Tetragonal Sr2NiOsO6 from first principles

Sr2NiOsO6 was built from Sr2FeOsO6 (I4/mmm) by rearranging the Fe and Os atoms into a pattern of space group P4/mmm, then replacing Fe by Ni.

VASP relaxed the cell in PBE, with PBE PAW potentials (O, Ni, Sr_sv, Os), a 520 eV cutoff, Gaussian smearing of 0.1 eV. A copy was also relaxed with the machine-learned potential PET-OMat-S.

Computing times, on virtual CPUs of a shared server
Method | k-points | One run
PBE (VASP) | 5×5×8 | 2.8 min on 6 CPUs
PET-OMat-S | n/a | under 1 s on 1 CPU
One run is the wall time to compute the 10-atom cell from scratch, at fixed geometry with those k-points, plus any analysis of its bands, orbitals and charges, which differs between methods.

A machine-learned potential finds that this structure, once disturbed, distorts and gains at least 21 meV per atom. The density of states is a broadened average over interpolated bands, and can be 20% or more from the value at the Fermi level itself. PBE often misses the gap of magnetic compounds like this one. The spins were started parallel, and another order may lie lower.

The crystal is tetragonal (P4/mmm). Its primitive cell in POSCAR format:
Sr2NiOsO6
1.0
2.7926 1.6123 4.5604
-2.7926 4.837 0
-2.7952 -1.6138 2.2822
O Ni Os Sr
6 1 1 2
Direct
0.7409 0.7409 0
0.2501 0.2501 0
0.2501 0.7409 0
0.7409 0.2501 0
0.9955 0.9955 0.5
0.4955 0.4955 0.5
0.9955 0.9955 0
0.4955 0.4955 0
0.9955 0.4955 0.5
0.4955 0.9955 0.5

Property | PBE | PET-OMat-S
Formation energy (eV/atom) | −1.704 | n/a
Spin moment per atom (μB) | 0.35 | n/a
Volume per atom (Å³) | 12.33 | 12.67
Bulk modulus (GPa) | n/a | 124
Density of states at E_F (states/eV per atom) | 0.56 | n/a

It has no band gap in PBE, and the states at the Fermi level are mainly Os d, O p and Ni d.

At 0 K, PET-OMat-S finds it unstable, with imaginary vibration at the zone centre (down to 118i cm⁻¹).